Relaxed structures: Mg2Cd4S3Se3

Hydrostatic pressure was applied to Mg2Cd4S3Se3. The atoms and the lattice relaxed at each pressure.

Mg2Cd4S3Se3 (P3m1), relaxed in r2SCAN-L (VASP):
{"group": "P3m1", "cell": {"a": 4.204, "c": 20.55}, "sites": [["Cd", "1a", 0, 0, 0.5066], ["Cd", "1c", "2/3", "1/3", 0.0005], ["Cd", "1c", "2/3", "1/3", 0.328], ["Cd", "1c", "2/3", "1/3", 0.671], ["Mg", "1a", 0, 0, 0.1692], ["Mg", "1a", 0, 0, 0.826], ["S", "1a", 0, 0, 0.2878], ["S", "1a", 0, 0, 0.6309], ["S", "1c", "2/3", "1/3", 0.7954], ["Se", "1a", 0, 0, 0.9509], ["Se", "1c", "2/3", "1/3", 0.13], ["Se", "1c", "2/3", "1/3", 0.4577]]}

Mg2Cd4S3Se3 (P3m1), relaxed in PBEsol+D3 (SIESTA):
{"group": "P3m1", "cell": {"a": 4.148, "c": 20.113}, "sites": [["Cd", "1a", 0, 0, 0.506], ["Cd", "1c", "2/3", "1/3", 0.3291], ["Cd", "1c", "2/3", "1/3", 0.6681], ["Cd", "1c", "2/3", "1/3", 0.9998], ["Mg", "1a", 0, 0, 0.1707], ["Mg", "1a", 0, 0, 0.825], ["S", "1a", 0, 0, 0.292], ["S", "1a", 0, 0, 0.6299], ["S", "1c", "2/3", "1/3", 0.7931], ["Se", "1a", 0, 0, 0.952], ["Se", "1c", "2/3", "1/3", 0.1294], ["Se", "1c", "2/3", "1/3", 0.4589]]}

Mg2Cd4S3Se3 (P3m1), at 1.5 GPa, relaxed in r2SCAN (our DFT code):
{"group": "P3m1", "cell": {"a": 4.171, "c": 20.34}, "sites": [["Cd", "1a", 0, 0, 0.5064], ["Cd", "1c", "2/3", "1/3", 0.0003], ["Cd", "1c", "2/3", "1/3", 0.3285], ["Cd", "1c", "2/3", "1/3", 0.6699], ["Mg", "1a", 0, 0, 0.1697], ["Mg", "1a", 0, 0, 0.8258], ["S", "1a", 0, 0, 0.2892], ["S", "1a", 0, 0, 0.6305], ["S", "1c", "2/3", "1/3", 0.7944], ["Se", "1a", 0, 0, 0.9515], ["Se", "1c", "2/3", "1/3", 0.1296], ["Se", "1c", "2/3", "1/3", 0.4581]]}

Mg2Cd4S3Se3 (P3m1), at 1.5 GPa, relaxed in PBEsol (our DFT code):
{"group": "P3m1", "cell": {"a": 4.146, "c": 20.17}, "sites": [["Cd", "1a", 0, 0, 0.5065], ["Cd", "1c", "2/3", "1/3", 0], ["Cd", "1c", "2/3", "1/3", 0.3289], ["Cd", "1c", "2/3", "1/3", 0.6694], ["Mg", "1a", 0, 0, 0.17], ["Mg", "1a", 0, 0, 0.8249], ["S", "1a", 0, 0, 0.2905], ["S", "1a", 0, 0, 0.6306], ["S", "1c", "2/3", "1/3", 0.7938], ["Se", "1a", 0, 0, 0.9516], ["Se", "1c", "2/3", "1/3", 0.1292], ["Se", "1c", "2/3", "1/3", 0.4586]]}

Mg2Cd4S3Se3 (P3m1), at 1.5 GPa, relaxed in r2SCAN-L (VASP):
{"group": "P3m1", "cell": {"a": 4.168, "c": 20.379}, "sites": [["Cd", "1a", 0, 0, 0.5069], ["Cd", "1c", "2/3", "1/3", 0.0005], ["Cd", "1c", "2/3", "1/3", 0.3278], ["Cd", "1c", "2/3", "1/3", 0.6715], ["Mg", "1a", 0, 0, 0.1687], ["Mg", "1a", 0, 0, 0.8259], ["S", "1a", 0, 0, 0.2874], ["S", "1a", 0, 0, 0.6312], ["S", "1c", "2/3", "1/3", 0.796], ["Se", "1a", 0, 0, 0.9506], ["Se", "1c", "2/3", "1/3", 0.1299], ["Se", "1c", "2/3", "1/3", 0.4576]]}

Mg2Cd4S3Se3 (P3m1), at 1.5 GPa, relaxed in PBEsol+D3 (SIESTA):
{"group": "P3m1", "cell": {"a": 4.116, "c": 19.967}, "sites": [["Cd", "1a", 0, 0, 0.5061], ["Cd", "1c", "2/3", "1/3", 0.329], ["Cd", "1c", "2/3", "1/3", 0.6685], ["Cd", "1c", "2/3", "1/3", 0.9999], ["Mg", "1a", 0, 0, 0.1706], ["Mg", "1a", 0, 0, 0.8248], ["S", "1a", 0, 0, 0.2918], ["S", "1a", 0, 0, 0.6301], ["S", "1c", "2/3", "1/3", 0.7936], ["Se", "1a", 0, 0, 0.9517], ["Se", "1c", "2/3", "1/3", 0.1295], ["Se", "1c", "2/3", "1/3", 0.4586]]}

Mg2Cd4S3Se3 (P3m1), at 3 GPa, relaxed in r2SCAN (our DFT code):
{"group": "P3m1", "cell": {"a": 4.138, "c": 20.188}, "sites": [["Cd", "1a", 0, 0, 0.5066], ["Cd", "1c", "2/3", "1/3", 0.0004], ["Cd", "1c", "2/3", "1/3", 0.3284], ["Cd", "1c", "2/3", "1/3", 0.6702], ["Mg", "1a", 0, 0, 0.1695], ["Mg", "1a", 0, 0, 0.8256], ["S", "1a", 0, 0, 0.2891], ["S", "1a", 0, 0, 0.6307], ["S", "1c", "2/3", "1/3", 0.7948], ["Se", "1a", 0, 0, 0.9512], ["Se", "1c", "2/3", "1/3", 0.1296], ["Se", "1c", "2/3", "1/3", 0.4579]]}

Mg2Cd4S3Se3 (P3m1), at 3 GPa, relaxed in PBEsol (our DFT code):
{"group": "P3m1", "cell": {"a": 4.114, "c": 20.01}, "sites": [["Cd", "1a", 0, 0, 0.5067], ["Cd", "1c", "2/3", "1/3", 0.0001], ["Cd", "1c", "2/3", "1/3", 0.3287], ["Cd", "1c", "2/3", "1/3", 0.6697], ["Mg", "1a", 0, 0, 0.1699], ["Mg", "1a", 0, 0, 0.8247], ["S", "1a", 0, 0, 0.2904], ["S", "1a", 0, 0, 0.6309], ["S", "1c", "2/3", "1/3", 0.7943], ["Se", "1a", 0, 0, 0.9512], ["Se", "1c", "2/3", "1/3", 0.1292], ["Se", "1c", "2/3", "1/3", 0.4584]]}

Mg2Cd4S3Se3 (P3m1), at 3 GPa, relaxed in r2SCAN-L (VASP):
{"group": "P3m1", "cell": {"a": 4.135, "c": 20.231}, "sites": [["Cd", "1a", 0, 0, 0.5072], ["Cd", "1c", "2/3", "1/3", 0.0006], ["Cd", "1c", "2/3", "1/3", 0.3277], ["Cd", "1c", "2/3", "1/3", 0.6717], ["Mg", "1a", 0, 0, 0.1686], ["Mg", "1a", 0, 0, 0.8257], ["S", "1a", 0, 0, 0.2873], ["S", "1a", 0, 0, 0.6314], ["S", "1c", "2/3", "1/3", 0.7963], ["Se", "1a", 0, 0, 0.9502], ["Se", "1c", "2/3", "1/3", 0.1299], ["Se", "1c", "2/3", "1/3", 0.4574]]}

Mg2Cd4S3Se3 (P3m1), at 3 GPa, relaxed in PBEsol+D3 (SIESTA):
{"group": "P3m1", "cell": {"a": 4.089, "c": 19.821}, "sites": [["Cd", "1a", 0, 0, 0.5062], ["Cd", "1c", "2/3", "1/3", 0.3288], ["Cd", "1c", "2/3", "1/3", 0.6689], ["Cd", "1c", "2/3", "1/3", 0.9998], ["Mg", "1a", 0, 0, 0.1704], ["Mg", "1a", 0, 0, 0.8245], ["S", "1a", 0, 0, 0.2916], ["S", "1a", 0, 0, 0.6305], ["S", "1c", "2/3", "1/3", 0.7941], ["Se", "1a", 0, 0, 0.9513], ["Se", "1c", "2/3", "1/3", 0.1294], ["Se", "1c", "2/3", "1/3", 0.4585]]}

Mg2Cd4S3Se3 (P3m1), at 4.5 GPa, relaxed in r2SCAN (our DFT code):
{"group": "P3m1", "cell": {"a": 4.108, "c": 20.051}, "sites": [["Cd", "1a", 0, 0, 0.5068], ["Cd", "1c", "2/3", "1/3", 0.0005], ["Cd", "1c", "2/3", "1/3", 0.3283], ["Cd", "1c", "2/3", "1/3", 0.6705], ["Mg", "1a", 0, 0, 0.1694], ["Mg", "1a", 0, 0, 0.8254], ["S", "1a", 0, 0, 0.2889], ["S", "1a", 0, 0, 0.6309], ["S", "1c", "2/3", "1/3", 0.7951], ["Se", "1a", 0, 0, 0.9509], ["Se", "1c", "2/3", "1/3", 0.1296], ["Se", "1c", "2/3", "1/3", 0.4578]]}

Mg2Cd4S3Se3 (P3m1), at 4.5 GPa, relaxed in PBEsol (our DFT code):
{"group": "P3m1", "cell": {"a": 4.085, "c": 19.865}, "sites": [["Cd", "1a", 0, 0, 0.5069], ["Cd", "1c", "2/3", "1/3", 0.0001], ["Cd", "1c", "2/3", "1/3", 0.3285], ["Cd", "1c", "2/3", "1/3", 0.6699], ["Mg", "1a", 0, 0, 0.1697], ["Mg", "1a", 0, 0, 0.8244], ["S", "1a", 0, 0, 0.2902], ["S", "1a", 0, 0, 0.6311], ["S", "1c", "2/3", "1/3", 0.7947], ["Se", "1a", 0, 0, 0.9509], ["Se", "1c", "2/3", "1/3", 0.1293], ["Se", "1c", "2/3", "1/3", 0.4583]]}

Mg2Cd4S3Se3 (P3m1), at 4.5 GPa, relaxed in r2SCAN-L (VASP):
{"group": "P3m1", "cell": {"a": 4.104, "c": 20.103}, "sites": [["Cd", "1a", 0, 0, 0.5074], ["Cd", "1c", "2/3", "1/3", 0.0007], ["Cd", "1c", "2/3", "1/3", 0.3276], ["Cd", "1c", "2/3", "1/3", 0.672], ["Mg", "1a", 0, 0, 0.1686], ["Mg", "1a", 0, 0, 0.8255], ["S", "1a", 0, 0, 0.2871], ["S", "1a", 0, 0, 0.6315], ["S", "1c", "2/3", "1/3", 0.7966], ["Se", "1a", 0, 0, 0.9499], ["Se", "1c", "2/3", "1/3", 0.1299], ["Se", "1c", "2/3", "1/3", 0.4571]]}

Mg2Cd4S3Se3 (P3m1), at 4.5 GPa, relaxed in PBEsol+D3 (SIESTA):
{"group": "P3m1", "cell": {"a": 4.063, "c": 19.7}, "sites": [["Cd", "1a", 0, 0, 0.5065], ["Cd", "1c", "2/3", "1/3", 0.3286], ["Cd", "1c", "2/3", "1/3", 0.6693], ["Cd", "1c", "2/3", "1/3", 0.9998], ["Mg", "1a", 0, 0, 0.1702], ["Mg", "1a", 0, 0, 0.8243], ["S", "1a", 0, 0, 0.2913], ["S", "1a", 0, 0, 0.6307], ["S", "1c", "2/3", "1/3", 0.7946], ["Se", "1a", 0, 0, 0.9509], ["Se", "1c", "2/3", "1/3", 0.1294], ["Se", "1c", "2/3", "1/3", 0.4584]]}
